Computed properties of Ta2Pt3 (I4/mmm)

This crystal was derived from V2Pt3 (I4/mmm) by replacing V by Ta.

The geometry is from PBEsol (our DFT code, 420 eV cutoff) under symmetry constraints. Values from the hybrid HSE06 (our DFT code), the machine-learned potential PET-OMat-S and r2SCAN (our DFT code) follow a separate relaxation.

Computing times, on virtual CPUs of a shared AMD EPYC server
Method | k-points | One run
PBEsol (our DFT code) | 13×13×13 | 53 s on 1 CPU
r2SCAN (our DFT code) | 13×13×13 | 49 s on 1 CPU
r2SCAN+SOC (VASP) | 13×13×13 | not given
HSE06 (our DFT code) | 11×11×11 | 31 s on 12 CPUs
PET-OMat-S | n/a | under 1 s on 1 CPU
One run is the wall time to compute the 5-atom cell from scratch, at fixed geometry with those k-points, plus any analysis of its bands, orbitals and charges, which differs between methods.

HSE06 tends to make a metal's bands too wide and its moments too large, so a GGA is often nearer to measurement. The density of states is a broadened average over interpolated bands, and can be 20% or more from the value at the Fermi level itself.

data_Ta2Pt3
_symmetry_space_group_name_H-M 'I4/mmm'
_symmetry_Int_Tables_number 139
_cell_length_a 2.796
_cell_length_b 2.796
_cell_length_c 20.12
_cell_angle_alpha 90
_cell_angle_beta 90
_cell_angle_gamma 90
loop_
_atom_site_label
_atom_site_fract_x
_atom_site_fract_y
_atom_site_fract_z
Ta1 0 0 0.3986
Pt1 0 0 0
Pt2 0 0 0.1975

Property | PBEsol | HSE06 | PET-OMat-S | r2SCAN
Formation energy (eV/atom) | −0.638 | −0.725 | −0.620 | −0.661
Volume per atom (Å³) | 15.73 | 15.91 | 16.31 | 15.98
Bulk modulus (GPa) | 266 | 258 | 224 | 255
Density of states at E_F (states/eV per atom) | 0.55 | 0.47 | n/a | 0.52
Shear modulus (GPa) | 111 | 118 | 98 | 102
Debye temperature from elasticity (K) | 313 | 323 | 295 | 301
Highest phonon at Γ (cm⁻¹) | 190 | 197 | 173 | 188

It has no band gap in PBEsol, and the states at the Fermi level are mainly Ta d and Pt d. It has none in HSE06 either.

At 0 K, PBEsol finds no imaginary vibration at the zone centre.